Relaxed structures: SiO2

Superlattices of SiO2 and GeO2 were built with (001) interfaces. Each has n planes of Si and then n of Ge, and n was varied. Each stands free: its atoms and lattice relaxed, so the two kinds of layer share one in-plane lattice. The two pure crystals are given unstrained, in the same structure.

SiO2 (Fd-3m), unstable to distortion according to a learned potential, relaxed in LDA (Quantum ESPRESSO):
{"group": "Fd-3m", "origin": 2, "cell": {"a": 7.385}, "sites": [["O", "16c", 0, 0, 0], ["Si", "8a", 0.125, 0.125, 0.125]]}

SiGeO4 (F-43m), 1 + 1 superlattice, unstable to distortion according to a learned potential, relaxed in LDA (Quantum ESPRESSO):
{"group": "F-43m", "cell": {"a": 7.635}, "sites": [["Ge", "4c", 0.25, 0.25, 0.25], ["O", "16e", 0.1209, 0.1209, 0.3791], ["Si", "4b", 0, 0, 0.5]]}

SiGeO4 (Pmma), 2 + 2 superlattice, unstable to distortion according to a learned potential, relaxed in LDA (Quantum ESPRESSO):
{"group": "Pmma", "cell": {"a": 5.371, "b": 5.395, "c": 7.677}, "sites": [["Ge", "2e", 0.25, 0, 0.6356], ["O", "2b", 0, 0.5, 0], ["O", "2c", 0, 0, 0.5], ["O", "4k", 0.25, 0.2568, 0.7654], ["Si", "2f", 0.25, 0.5, 0.8845]]}

GeO2 (Fd-3m), unstable to distortion according to a learned potential, relaxed in LDA (Quantum ESPRESSO):
{"group": "Fd-3m", "origin": 2, "cell": {"a": 7.893}, "sites": [["Ge", "8a", 0.125, 0.125, 0.125], ["O", "16c", 0, 0, 0]]}
